Relaxed structures: ZrTiNbN3

One point defect at a time was put into ZrTiNbN3: Nb-on-Zr antisite; Nb vacancy. The perfect cell has 30 atoms. Its lattice was held, and the atoms relaxed.

ZrTiNbN3 (I4mm), relaxed in PBEsol (VASP):
{"group": "I4mm", "cell": {"a": 3.109, "c": 13.187}, "sites": [["N", "2a", 0, 0, 0.1636], ["N", "2a", 0, 0, 0.5001], ["N", "2a", 0, 0, 0.8365], ["Nb", "2a", 0, 0, 0.3395], ["Ti", "2a", 0, 0, 0.9944], ["Zr", "2a", 0, 0, 0.6659]]}

A neutral Nb-on-Zr antisite in ZrTiNbN3 (I4mm), 30-atom cell, relaxed in r2SCAN (VASP):
{"group": "I4", "cell": {"a": 6.999, "c": 13.353}, "sites": [["N", "2a", 0, 0, 0.2961], ["N", "2a", 0, 0, 0.6337], ["N", "2a", 0, 0, 0.9684], ["N", "8c", 0.0947, 0.3053, 0.4646], ["N", "8c", 0.0993, 0.3017, 0.799], ["N", "8c", 0.1011, 0.3009, 0.1361], ["Nb", "2a", 0, 0, 0.1385], ["Nb", "2a", 0, 0, 0.456], ["Nb", "8c", 0.1054, 0.2929, 0.959], ["Ti", "2a", 0, 0, 0.8073], ["Ti", "8c", 0.1035, 0.2979, 0.3067], ["Zr", "8c", 0.106, 0.3028, 0.6346]]}

A neutral Nb-on-Zr antisite in ZrTiNbN3 (I4mm), 30-atom cell, relaxed in PBEsol (VASP):
{"group": "I4", "cell": {"a": 6.952, "c": 13.187}, "sites": [["N", "2a", 0, 0, 0.2971], ["N", "2a", 0, 0, 0.6362], ["N", "2a", 0, 0, 0.9635], ["N", "8c", 0.0988, 0.3013, 0.4628], ["N", "8c", 0.1, 0.3007, 0.8009], ["N", "8c", 0.1007, 0.2983, 0.137], ["Nb", "2a", 0, 0, 0.1328], ["Nb", "2a", 0, 0, 0.4609], ["Nb", "8c", 0.101, 0.2981, 0.9623], ["Ti", "2a", 0, 0, 0.8039], ["Ti", "8c", 0.1009, 0.2986, 0.3042], ["Zr", "8c", 0.1031, 0.3022, 0.6341]]}

A neutral Nb vacancy in ZrTiNbN3 (I4mm), 30-atom cell, relaxed in r2SCAN (VASP):
{"group": "I4", "cell": {"a": 6.999, "c": 13.353}, "sites": [["N", "2a", 0, 0, 0.2463], ["N", "2a", 0, 0, 0.5616], ["N", "2a", 0, 0, 0.8969], ["N", "8c", 0.0946, 0.3074, 0.0634], ["N", "8c", 0.0988, 0.2993, 0.7362], ["N", "8c", 0.1003, 0.2997, 0.3995], ["Nb", "8c", 0.1168, 0.2985, 0.5589], ["Ti", "2a", 0, 0, 0.4078], ["Ti", "8c", 0.0931, 0.2855, 0.9102], ["Zr", "2a", 0, 0, 0.7271], ["Zr", "8c", 0.0979, 0.2967, 0.2317]]}

A neutral Nb vacancy in ZrTiNbN3 (I4mm), 30-atom cell, relaxed in PBEsol (VASP):
{"group": "I4", "cell": {"a": 6.952, "c": 13.187}, "sites": [["N", "2a", 0, 0, 0.2457], ["N", "2a", 0, 0, 0.5612], ["N", "2a", 0, 0, 0.8988], ["N", "8c", 0.0946, 0.3061, 0.0626], ["N", "8c", 0.0986, 0.2995, 0.7367], ["N", "8c", 0.1002, 0.2996, 0.4], ["Nb", "8c", 0.115, 0.2985, 0.5603], ["Ti", "2a", 0, 0, 0.4071], ["Ti", "8c", 0.093, 0.2865, 0.9085], ["Zr", "2a", 0, 0, 0.7279], ["Zr", "8c", 0.098, 0.2968, 0.2315]]}
